Relaxed structures: MgBi2SnO6

Hydrostatic pressure was applied to MgBi2SnO6. The atoms and the lattice relaxed at each pressure.

MgBi2SnO6 (Cm), at 2.5 GPa, relaxed in PBE:
{"group": "Cm", "cell": {"a": 5.945, "b": 5.768, "c": 8.169, "beta": 91.91}, "sites": [["Bi", "2a", 0.4559, 0, 0.7267], ["Bi", "2a", 0.4654, 0, 0.29], ["Mg", "2a", 0.0389, 0, 0.4764], ["O", "2a", 0.0926, 0, 0.7204], ["O", "2a", 0.1009, 0, 0.218], ["O", "4b", 0.3301, 0.2295, 0.4688], ["O", "4b", 0.3374, 0.2317, 0.9429], ["Sn", "2a", 0.057, 0, 0.9724]]}

MgBi2SnO6 (Cm), at 5 GPa, relaxed in PBE:
{"group": "Cm", "cell": {"a": 5.879, "b": 5.724, "c": 8.101, "beta": 91.65}, "sites": [["Bi", "2a", 0.459, 0, 0.7243], ["Bi", "2a", 0.4698, 0, 0.2873], ["Mg", "2a", 0.0401, 0, 0.4757], ["O", "2a", 0.091, 0, 0.7199], ["O", "2a", 0.0995, 0, 0.2197], ["O", "4b", 0.33, 0.2297, 0.4688], ["O", "4b", 0.3353, 0.2315, 0.9447], ["Sn", "2a", 0.0556, 0, 0.9732]]}

MgBi2SnO6 (Cm), at 7.5 GPa, relaxed in PBE:
{"group": "Cm", "cell": {"a": 5.821, "b": 5.685, "c": 8.042, "beta": 91.44}, "sites": [["Bi", "2a", 0.4618, 0, 0.7223], ["Bi", "2a", 0.4737, 0, 0.285], ["Mg", "2a", 0.0411, 0, 0.4753], ["O", "2a", 0.0898, 0, 0.7196], ["O", "2a", 0.0983, 0, 0.2211], ["O", "4b", 0.3297, 0.2299, 0.4688], ["O", "4b", 0.3336, 0.2312, 0.9462], ["Sn", "2a", 0.0543, 0, 0.9738]]}
